Relaxed structures: Li2CdSiSe3Te

In Li2CdSiSe3Te, a fraction x of the Se atoms was replaced by S. Every composition used one cell of 8 atoms with 3 of these sites, and the atoms and the lattice relaxed.

Li2CdSiSe3Te (Cm), relaxed in r2SCAN (our DFT code):
{"group": "Cm", "cell": {"a": 8.38, "b": 8.228, "c": 7.165, "beta": 124.55}, "sites": [["Cd", "2a", 0.0071, 0.5, 0.5182], ["Li", "4b", 0.4946, 0.2706, 0.9969], ["Se", "2a", 0.1205, 0, 0.2834], ["Se", "4b", 0.1312, 0.2197, 0.7605], ["Si", "2a", 0.0222, 0, 0.5219], ["Te", "2a", 0.1594, 0.5, 0.2536]]}

Li2CdSiSe3Te (Cm), relaxed in MS1 (VASP):
{"group": "Cm", "cell": {"a": 8.405, "b": 8.26, "c": 7.189, "beta": 124.95}, "sites": [["Cd", "2a", 0.0036, 0.5, 0.5164], ["Li", "4b", 0.4985, 0.2706, 0.9957], ["Se", "2a", 0.1159, 0, 0.2817], ["Se", "4b", 0.1335, 0.2197, 0.7621], ["Si", "2a", 0.021, 0, 0.5231], ["Te", "2a", 0.1566, 0.5, 0.2551]]}

Li2CdSiS3Te (Cm), relaxed in r2SCAN (our DFT code):
{"group": "Cm", "cell": {"a": 8.125, "b": 7.915, "c": 6.854, "beta": 124.41}, "sites": [["Cd", "2a", 0.0032, 0.5, 0.5223], ["Li", "4b", 0.4899, 0.2812, 0.9897], ["S", "2a", 0.1239, 0, 0.294], ["S", "4b", 0.132, 0.2154, 0.7592], ["Si", "2a", 0.031, 0, 0.5293], ["Te", "2a", 0.1589, 0.5, 0.2485]]}

Li2CdSiS3Te (Cm), relaxed in MS1 (VASP):
{"group": "Cm", "cell": {"a": 8.142, "b": 7.948, "c": 6.838, "beta": 124.49}, "sites": [["Cd", "2a", 0.004, 0.5, 0.5191], ["Li", "4b", 0.4876, 0.2802, 0.9886], ["S", "2a", 0.1233, 0, 0.2932], ["S", "4b", 0.1326, 0.2146, 0.7613], ["Si", "2a", 0.033, 0, 0.5312], ["Te", "2a", 0.1602, 0.5, 0.2485]]}
